Tetragonal InAgSe2 from first principles

InAgSe2 was modelled from YAgSe2 (P-421m) by replacing Y by In.

VASP relaxed the cell in PBEsol, with PBE PAW potentials (Se, Ag, In_d), a 500 eV cutoff, Gaussian smearing of 0.02 eV. A copy was also relaxed with the machine-learned potential PET-OMat-S+D3(BJ) and r2SCAN (VASP).

Computing times, on virtual CPUs of a shared Intel Xeon server
Method | k-points | One run
PBEsol (VASP) | 4×4×6 | not given
r2SCAN (VASP) | 4×4×6 | not given
TASK (GPAW) | 4×4×6 | 2 min on 2 CPUs
PET-OMat-S+D3(BJ) | n/a | under 1 s on 1 CPU
One run is the wall time to compute the 8-atom cell from scratch, at fixed geometry with those k-points, plus any analysis of its bands, orbitals and charges, which differs between methods.

data_InAgSe2
_symmetry_space_group_name_H-M 'P-421m'
_symmetry_Int_Tables_number 113
_cell_length_a 6.76
_cell_length_b 6.76
_cell_length_c 4.026
_cell_angle_alpha 90
_cell_angle_beta 90
_cell_angle_gamma 90
loop_
_atom_site_label
_atom_site_fract_x
_atom_site_fract_y
_atom_site_fract_z
Se1 0.1935 0.6935 0.2583
In1 0.5 0 0.2468
Ag1 0 0 0

In has 6 Se at 2.72 to 2.93 Å; Ag has 4 Se at 2.66 Å.

Formation energy (eV/atom): PBEsol gives −0.281, PET-OMat-S+D3(BJ) gives −0.302, r2SCAN gives −0.420
Volume per atom (Å³): PBEsol gives 23.00, PET-OMat-S+D3(BJ) gives 23.17, r2SCAN gives 23.78
Bulk modulus (GPa): PBEsol gives 55, PET-OMat-S+D3(BJ) gives 52
Shear modulus (GPa): PBEsol gives 13, PET-OMat-S+D3(BJ) gives 15
Debye temperature from elasticity (K): PBEsol gives 165, PET-OMat-S+D3(BJ) gives 177
Highest TO phonon at Γ (cm⁻¹): PBEsol gives 179, PET-OMat-S+D3(BJ) gives 187, r2SCAN gives 184

It has no band gap in PBEsol.

A sample of this composition has been made, with a cell that fits I-42d (quoted by Ozaki and Adachi, 2006).

At 0 K, PBEsol finds no imaginary vibration at the zone centre, though r2SCAN finds a vibration that is very soft or unstable.